Monoclinic CsRb3HFBr2 from first principles

CsRb3HFBr2 was built from Rb4HClBr2 (P2/m) by replacing Cl by F, then replacing 25% of the Rb by Cs in an ordered pattern.

Our DFT code relaxed the cell in r2SCAN, with our DFT code's soft PAW datasets, plane waves to 500 eV, Gaussian smearing of 0.02 eV. That geometry also served for the hybrid HSE06 (VASP). A copy was also relaxed with PBEsol (our DFT code).

Computing times, on virtual CPUs of a shared AMD EPYC server
Method | k-points | One run
r2SCAN (our DFT code) | 4×6×4 | 83 s on 1 CPU
PBEsol (our DFT code) | 4×6×4 | 48 s on 1 CPU
r2SCAN+D3(BJ) (our DFT code) | 4×6×4 | 2.5 min on 2 CPUs
DD-RSH-CAM (our DFT code) | 2×3×2 | 73 s on 1 CPU
HSE06 (VASP) | 2×3×2 | not given
One run is the wall time to compute the 8-atom cell from scratch, at fixed geometry with those k-points, plus any analysis of its bands, orbitals and charges, which differs between methods. One run of DD-RSH-CAM (our DFT code) leaves out the run for its permittivity.

The formation energy's elemental references include the Br2 molecule.

data_CsRb3HFBr2
_symmetry_space_group_name_H-M 'Pm'
_symmetry_Int_Tables_number 6
_cell_length_a 7.901
_cell_length_b 4.521
_cell_length_c 8.015
_cell_angle_alpha 90
_cell_angle_beta 109.22
_cell_angle_gamma 90
loop_
_atom_site_label
_atom_site_fract_x
_atom_site_fract_y
_atom_site_fract_z
H1 0.9907 0 0.0032
F1 0.5151 0.5 0.005
Br1 0.9927 0.5 0.4931
Br2 0.5014 0 0.4909
Cs1 0.2778 0 0.8027
Rb1 0.73 0 0.2048
Rb2 0.2392 0.5 0.2139
Rb3 0.7531 0.5 0.7865

Cs has 3 Br at 3.50 to 3.56, 2 F at 3.04 and 1 H at 3.18 Å.

Property | r2SCAN | HSE06 | PBEsol
Band gap (eV) | 4.05 | 4.68 | 3.51
Formation energy (eV/atom) | −1.786 | n/a | −1.610
Volume per atom (Å³) | 33.79 | n/a | 32.74
Mean static permittivity | 6.9 | n/a | 7.9
Bulk modulus (GPa) | n/a | n/a | 11
Harmonic-mean electron mass (m_e) | 0.713 | n/a | 0.688

In r2SCAN the gap is indirect; the valence edge is mainly H s; the conduction edge is mainly Rb s and Rb d. The hybrid DD-RSH-CAM in our DFT code disagrees on the band gap, giving 6.64 eV.

At 0 K, r2SCAN finds no imaginary vibration at the zone centre.